Crystal record: Mg2AlIn3Te8 (C2)

This crystal was built from MgGa2Te4 (I-42m) by rearranging the Mg and Ga atoms into a pattern of space group Ama2, then replacing Ga by Al, then replacing 75% of the Al by In in an ordered pattern.

HSE06: hybrid DFT (VASP), gave the structure
r2SCAN: meta-GGA DFT (VASP), relaxed for itself
PET-OMAD-S: machine-learned potential, relaxed for itself

Computing times, on virtual CPUs of a shared AMD EPYC server
Method | k-points | One run
HSE06 (VASP) | 2×2×2 | 4.6 min on 12 CPUs
r2SCAN (VASP) | 4×4×3 | 3.9 min on 6 CPUs
MGGAC (VASP) | 4×4×3 | 7 min on 2 CPUs
sX-LDA (VASP) | 2×2×2 | 6.5 min on 12 CPUs
PET-OMAD-S | n/a | under 1 s on 1 CPU
One run is the wall time to compute the 14-atom cell from scratch, at fixed geometry with those k-points, plus any analysis of its bands, orbitals and charges, which differs between methods. Semilocal runs correct the energies, forces and stresses of HSE06 (VASP) and sX-LDA (VASP) for a coarse k-mesh, and a single run's time leaves them out.

Spin-orbit coupling is left out of the properties listed below, though the crystal holds Te. The HSE06 k-mesh is coarse, which can put its gap about 0.05 eV off.

The crystal is monoclinic (C2). Its primitive cell in POSCAR format:
Mg2AlIn3Te8
1.0
-3.1264 3.1399 6.2865
3.1264 -3.1399 6.2865
6.2349 6.2617 0
In Mg Al Te
3 2 1 8
Direct
0.0176 0.9807 0.995
0.4807 0.5177 0.505
0.4927 0.9927 0.25
0.0053 0.5053 0.25
0.0056 0.5056 0.75
0.4967 0.9967 0.75
0.1632 0.6027 0.9996
0.6387 0.1192 0.5116
0.108 0.119 0.268
0.6153 0.6353 0.7685
0.6192 0.1387 0.9884
0.1027 0.6632 0.5004
0.619 0.608 0.232
0.1353 0.1153 0.7315

Property | Method and value
Band gap (eV) | HSE06 gives 1.47, r2SCAN gives 1.08
Formation energy (eV/atom) | HSE06 gives −0.628, r2SCAN gives −0.639, PET-OMAD-S gives −0.443
Volume per atom (Å³) | HSE06 gives 35.16, r2SCAN gives 35.28, PET-OMAD-S gives 33.56
Bulk modulus (GPa) | PET-OMAD-S gives 24

In HSE06 the gap is direct in this ordered cell; the valence edge is mainly Te p; the conduction edge is mainly In s, Te p and Te s. Local-orbital WC in the program SIESTA disagrees on the band gap, giving 0.68 eV. PBEsol in the program VASP disagrees on the band gap, giving 0.69 eV.

At 0 K, PET-OMAD-S finds no imaginary vibration at the zone centre.